Trigonal B4AlN2As3 from first principles

This crystal was modelled from Ga4AlN2As3 (R3m; itself made from GaAs by substitution) by replacing Ga by B.

How was it computed?
We optimised the atoms and lattice with plane-wave r2SCAN in our DFT code, keeping the symmetry. For comparison we relaxed it with PBEsol (our DFT code) and the machine-learned potential PET-OMAD-S.

Computing times, on virtual CPUs of a shared AMD EPYC server
Method | k-points | One run
r2SCAN (our DFT code) | 12×12×12 | 2.5 min on 1 CPU
PBEsol (our DFT code) | 12×12×12 | 2.1 min on 1 CPU
r2SCAN+SOC (our DFT code) | 12×12×12 | 2.5 min on 4 CPUs
SCAN+rVV10 (VASP) | 12×12×12 | not given
HSE06 (our DFT code) | 11×11×11 | 58 s on 16 CPUs
PET-OMAD-S | n/a | under 1 s on 1 CPU
One run is the wall time to compute the 10-atom cell from scratch, at fixed geometry with those k-points, plus any analysis of its bands, orbitals and charges, which differs between methods.

A machine-learned potential finds that this structure, once disturbed, distorts and gains at least 128 meV per atom. The density of states is a broadened average over interpolated bands, and can be 20% or more from the value at the Fermi level itself.

What does the calculation predict?
Property | r2SCAN | PBEsol | PET-OMAD-S
Formation energy (eV/atom) | −0.256 | −0.210 | −0.227
Volume per atom (Å³) | 11.67 | 11.57 | 11.57
Density of states at E_F (states/eV per atom) | 0.04 | 0.07 | n/a
Highest phonon at Γ (cm⁻¹) | 1062 | 1039 | 1056

It has no band gap in r2SCAN.

What is known of its stability?
At 0 K, r2SCAN finds it unstable, with imaginary vibration at the zone centre (down to 76i cm⁻¹).

Where are the atoms?
Trigonal, R3m (No. 160, hexagonal axes), with a = 3.216 Å, c = 39.074 Å
N 3a (0, 0, 0.4513), 3a (0, 0, 0.8370)
Al 3a (0, 0, 0.1852)
B 3a (0, 0, 0.0056), 3a (0, 0, 0.4114), 3a (0, 0, 0.7986), 3a (0, 0, 0.6009)
As 3a (0, 0, 0.0581), 3a (0, 0, 0.2484), 3a (0, 0, 0.6535)